Relaxed structures: ZrMoSi

Films of ZrMoSi with (110) faces were cut to different thicknesses. Each has the bulk's composition, and bare surfaces. Indices refer to the conventional cell of the ordered crystal (Fmmm). On the tetragonal axes of the simpler crystal in which Zr and Mo aren't told apart, (110) is of the type {112}. The in-plane lattice was held at the bulk's, and all atoms relaxed.

The (110) surface of ZrMoSi (Fmmm), 4.4 Å film, relaxed in PBE (GPAW):
12
Lattice="9.0767 0 0 0 4.9534 0 0 0 16.6255" pbc="T T F"
Zr 4.538 2.482 6.748
Si 2.366 0.877 6.956
Si 6.711 0.877 6.956
Mo 1.56 3.39 7.503
Mo 7.517 3.39 7.503
Zr 0 0.976 8.249
Zr 4.538 4.87 8.377
Mo 2.979 2.457 9.123
Mo 6.098 2.457 9.123
Si 2.173 0.016 9.67
Si 6.904 0.016 9.67
Zr 0 3.365 9.877

The (110) surface of ZrMoSi (Fmmm), 6.6 Å film, relaxed in PBE (GPAW):
18
Lattice="9.0767 0 0 0 4.9534 0 0 0 18.8314" pbc="T T F"
Zr 4.538 2.416 6.673
Si 2.204 1.105 7.05
Si 6.873 1.105 7.05
Mo 1.276 3.541 7.42
Mo 7.8 3.541 7.42
Zr 4.538 4.81 7.891
Zr 0 1.091 8.562
Mo 3.141 2.247 9.416
Mo 5.936 2.247 9.416
Si 2.266 4.723 9.416
Si 6.81 4.723 9.416
Zr 0 3.403 10.27
Zr 4.538 4.637 10.941
Mo 1.276 0.952 11.411
Mo 7.8 0.952 11.411
Si 2.204 3.389 11.781
Si 6.873 3.389 11.781
Zr 4.538 2.078 12.159

The (110) surface of ZrMoSi (Fmmm), 8.8 Å film, relaxed in PBE (GPAW):
24
Lattice="9.0767 0 0 0 4.9534 0 0 0 21.0373" pbc="T T F"
Zr 4.538 2.395 6.668
Si 2.199 1.107 7.052
Si 6.878 1.107 7.052
Mo 1.289 3.544 7.416
Mo 7.788 3.544 7.416
Zr 4.538 4.782 7.824
Zr 0 1.077 8.575
Mo 3.141 2.247 9.4
Mo 5.936 2.247 9.4
Si 2.266 4.765 9.415
Si 6.81 4.765 9.415
Zr 0 3.408 10.19
Zr 4.538 4.685 10.848
Mo 1.397 0.893 11.637
Mo 7.679 0.893 11.637
Si 2.272 3.328 11.622
Si 6.805 3.328 11.622
Zr 4.538 2.063 12.462
Zr 0 3.311 13.214
Mo 3.249 4.549 13.621
Mo 5.827 4.549 13.621
Si 2.34 2.032 13.985
Si 6.737 2.032 13.985
Zr 0 0.744 14.369
